Relaxed structures: MgSc6Cu5

Films of MgSc6Cu5 with (010) faces were cut to different thicknesses. Each has the bulk's composition, and bare surfaces. Indices refer to the conventional cell of the ordered crystal (Cmmm). On the cubic axes of the simpler crystal in which Mg and Cu aren't told apart, (010) is of the type {110}. The in-plane lattice was held at the bulk's, and all atoms relaxed.

MgSc6Cu5 (Cmmm), relaxed in PBEsol:
{"group": "Cmmm", "cell": {"a": 4.595, "b": 13.85, "c": 6.54}, "sites": [["Cu", "2c", 0, 0.5, 0.5], ["Cu", "4i", 0, 0.1537, 0], ["Cu", "4j", 0, 0.1664, 0.5], ["Mg", "2b", 0, 0.5, 0], ["Sc", "4k", 0, 0, 0.2666], ["Sc", "8n", 0, 0.327, 0.2545]]}

The (010) surface of MgSc6Cu5 (Cmmm), 6.9 Å film, relaxed in r2SCAN:
12
Lattice="6.5931 0 0 0 4.6411 0 0 0 17.7916" pbc="T T F"
Sc 1.715 0 6.505
Sc 4.878 0 6.505
Cu 3.297 2.321 6.721
Cu 0 2.321 6.92
Mg 0 0 8.896
Cu 3.297 0 8.896
Sc 1.758 2.321 8.896
Sc 4.835 2.321 8.896
Cu 0 2.321 10.871
Cu 3.297 2.321 11.07
Sc 1.715 0 11.287
Sc 4.878 0 11.287

The (010) surface of MgSc6Cu5 (Cmmm), 6.9 Å film, relaxed in PBEsol:
12
Lattice="6.5405 0 0 0 4.5947 0 0 0 17.7916" pbc="T T F"
Sc 1.7 0 6.523
Sc 4.841 0 6.523
Cu 3.27 2.297 6.744
Cu 0 2.297 6.934
Mg 0 0 8.896
Cu 3.27 0 8.896
Sc 1.742 2.297 8.896
Sc 4.798 2.297 8.896
Cu 0 2.297 10.858
Cu 3.27 2.297 11.048
Sc 1.7 0 11.269
Sc 4.841 0 11.269

The (010) surface of MgSc6Cu5 (Cmmm), 13.8 Å film, relaxed in r2SCAN:
24
Lattice="6.5931 0 0 0 4.6411 0 0 0 24.7165" pbc="T T F"
Sc 1.711 0 6.406
Sc 4.882 0 6.406
Cu 3.297 2.321 6.746
Cu 0 2.321 6.918
Cu 3.297 0 8.581
Mg 0 0 8.755
Sc 1.766 2.321 8.918
Sc 4.827 2.321 8.918
Cu 0 2.321 11.099
Sc 1.672 0 11.25
Sc 4.921 0 11.25
Cu 3.297 2.321 11.338
Cu 3.297 0 13.378
Sc 1.672 2.321 13.466
Sc 4.921 2.321 13.466
Cu 0 0 13.618
Sc 1.766 0 15.799
Sc 4.827 0 15.799
Mg 0 2.321 15.962
Cu 3.297 2.321 16.135
Cu 0 0 17.799
Cu 3.297 0 17.97
Sc 1.711 2.321 18.311
Sc 4.882 2.321 18.311

The (010) surface of MgSc6Cu5 (Cmmm), 13.8 Å film, relaxed in PBEsol:
24
Lattice="6.5405 0 0 0 4.5947 0 0 0 24.7165" pbc="T T F"
Sc 1.695 0 6.453
Sc 4.845 0 6.453
Cu 3.27 2.297 6.804
Cu 0 2.297 6.967
Cu 3.27 0 8.61
Mg 0 0 8.786
Sc 1.751 2.297 8.955
Sc 4.789 2.297 8.955
Cu 0 2.297 11.126
Sc 1.657 0 11.259
Sc 4.883 0 11.259
Cu 3.27 2.297 11.344
Cu 3.27 0 13.372
Sc 1.657 2.297 13.458
Sc 4.883 2.297 13.458
Cu 0 0 13.59
Sc 1.751 0 15.762
Sc 4.789 0 15.762
Mg 0 2.297 15.931
Cu 3.27 2.297 16.107
Cu 0 0 17.749
Cu 3.27 0 17.912
Sc 1.695 2.297 18.264
Sc 4.845 2.297 18.264

The (010) surface of MgSc6Cu5 (Cmmm), 20.8 Å film, relaxed in r2SCAN:
36
Lattice="6.5931 0 0 0 4.6411 0 0 0 31.6414" pbc="T T F"
Sc 1.709 0 6.386
Sc 4.884 0 6.386
Cu 3.297 2.321 6.72
Cu 0 2.321 6.889
Cu 3.297 0 8.577
Mg 0 0 8.745
Sc 1.764 2.321 8.887
Sc 4.829 2.321 8.887
Cu 0 2.321 11.027
Sc 1.675 0 11.235
Sc 4.918 0 11.235
Cu 3.297 2.321 11.272
Sc 1.675 2.321 13.415
Sc 4.918 2.321 13.415
Cu 3.297 0 13.457
Cu 0 0 13.651
Sc 1.76 0 15.821
Sc 4.833 0 15.821
Mg 0 2.321 15.821
Cu 3.297 2.321 15.821
Cu 0 0 17.99
Cu 3.297 0 18.184
Sc 1.675 2.321 18.227
Sc 4.918 2.321 18.227
Sc 1.675 0 20.407
Sc 4.918 0 20.407
Cu 3.297 2.321 20.369
Cu 0 2.321 20.614
Sc 1.764 2.321 22.754
Sc 4.829 2.321 22.754
Mg 0 0 22.896
Cu 3.297 0 23.064
Cu 0 2.321 24.752
Cu 3.297 2.321 24.921
Sc 1.709 0 25.255
Sc 4.884 0 25.255

The (010) surface of MgSc6Cu5 (Cmmm), 20.8 Å film, relaxed in PBEsol:
36
Lattice="6.5405 0 0 0 4.5947 0 0 0 31.6414" pbc="T T F"
Sc 1.694 0 6.466
Sc 4.847 0 6.466
Cu 3.27 2.297 6.809
Cu 0 2.297 6.97
Cu 3.27 0 8.641
Mg 0 0 8.81
Sc 1.749 2.297 8.957
Sc 4.792 2.297 8.957
Cu 0 2.297 11.079
Sc 1.66 0 11.276
Sc 4.881 0 11.276
Cu 3.27 2.297 11.312
Sc 1.66 2.297 13.438
Sc 4.88 2.297 13.438
Cu 3.27 0 13.48
Cu 0 0 13.665
Sc 1.746 0 15.821
Sc 4.794 0 15.821
Mg 0 2.297 15.821
Cu 3.27 2.297 15.821
Cu 0 0 17.976
Cu 3.27 0 18.161
Sc 1.66 2.297 18.203
Sc 4.88 2.297 18.203
Cu 3.27 2.297 20.329
Sc 1.66 0 20.365
Sc 4.881 0 20.365
Cu 0 2.297 20.562
Sc 1.749 2.297 22.685
Sc 4.792 2.297 22.685
Mg 0 0 22.831
Cu 3.27 0 23
Cu 0 2.297 24.671
Cu 3.27 2.297 24.832
Sc 1.694 0 25.175
Sc 4.847 0 25.175
